Crystal record: MnNi2Sb (P42/mmc)

MnNi2Sb was derived from MnNi2Sb (Fm-3m) by rearranging the Mn and Sb atoms into a pattern of space group P42/mmc.

How was it computed?
We optimised the atoms and lattice with plane-wave LDA in VASP, keeping the symmetry. We then ran PBE+D2 (Quantum ESPRESSO) on the result. For comparison we relaxed it with the machine-learned potential PET-OMat-S.

Computing times, on virtual CPUs of a shared server
Method | k-points | One run
LDA (VASP) | 5×5×5 | not given
PBE+D2 (Quantum ESPRESSO) | 5×5×5 | 10 min on 16 CPUs
PET-OMat-S | n/a | under 1 s on 1 CPU
One run is the wall time to compute the 16-atom cell from scratch, at fixed geometry with those k-points, plus any analysis of its bands, orbitals and charges, which differs between methods.

The formation energy's elemental references include antiferromagnetic fcc Mn. Bulk MnNi2Sb (P42/mmc order) was computed with parallel spins. At its relaxed geometry under LDA, one antiparallel start ends about 30 meV per magnetic atom lower, so the moment, gap and stability given are not the ground state's.

What does the calculation predict?
Method | Formation energy (eV/atom) | Spin moment per atom (μB) | Volume per atom (Å³) | Bulk modulus (GPa)
LDA | 0.144 | 1.00 | 13.38 | n/a
PET-OMat-S | 0.005 | n/a | 14.39 | 121
PBE+D2 | n/a | 1.04 | n/a | n/a

It has no band gap in LDA, and the states at the Fermi level are mainly Ni d and Mn d.

What is known of its stability?
At 0 K, PET-OMat-S finds it unstable, with imaginary vibration at the zone centre (down to 47i cm⁻¹). In LDA another ordering, of space group P4/mmm, lies 178 meV/atom lower.

Where are the atoms?
The crystal is tetragonal (P42/mmc). Its primitive cell in POSCAR format:
MnNi2Sb
1.0
0 -6.0669 0
-6.0669 0 0
0 0 -5.8181
Mn Sb Ni
4 4 8
Direct
0 0 0
0 0.5 0.5
0.5 0.5 0.5
0 0.5 0
0.5 0 0.5
0.5 0.5 0
0.5 0 0
0 0 0.5
0.7728 0.7272 0.75
0.7728 0.2728 0.25
0.2272 0.7272 0.25
0.2272 0.2728 0.75
0.2272 0.2728 0.25
0.2272 0.7272 0.75
0.7728 0.2728 0.75
0.7728 0.7272 0.25